Crystal record: LaYGeI2 (R3m)

The starting structure is that of La2GeI2 (R-3m), with half of the La replaced by Y in one ordered arrangement.

Structure relaxed by PBE+D3(BJ) in the program VASP. Also run on that structure: r2SCAN+rVV10 (VASP).

Computing times, on virtual CPUs of a shared server
Method | k-points | One run
PBE+D3(BJ) (VASP) | 6×6×6 | 2.2 min on 1 CPU
r2SCAN+rVV10 (VASP) | 6×6×6 | 11 min on 1 CPU
One run is the wall time to compute the 5-atom cell from scratch, at fixed geometry with those k-points, plus any analysis of its bands, orbitals and charges, which differs between methods.

Spin-orbit coupling is left out of the properties listed below, though the crystal holds I. The formation energy's elemental references include the I2 molecule.

The crystal is trigonal (R3m). Its primitive cell in POSCAR format:
LaYGeI2
1.0
2.1557 3.7337 0
-2.1557 3.7337 0
0 -2.4892 10.5721
Ge Y I La
1 1 2 1
Direct
0.9969 0.9969 0.9907
0.615 0.615 0.8451
0.7838 0.7838 0.3515
0.2209 0.2209 0.6626
0.3834 0.3834 0.1502

La has 3 Ge at 3.01 and 3 I at 3.28 Å; Y has 3 Ge at 2.93 and 3 I at 3.15 Å.

Property | PBE+D3(BJ) | r2SCAN+rVV10
Band gap (eV) | 0.24 | 0.47
Formation energy (eV/atom) | −1.448 | n/a
Volume per atom (Å³) | 34.04 | n/a
Highest TO phonon at Γ (cm⁻¹) | 200 | n/a

At 0 K, PBE+D3(BJ) finds no imaginary vibration at the zone centre.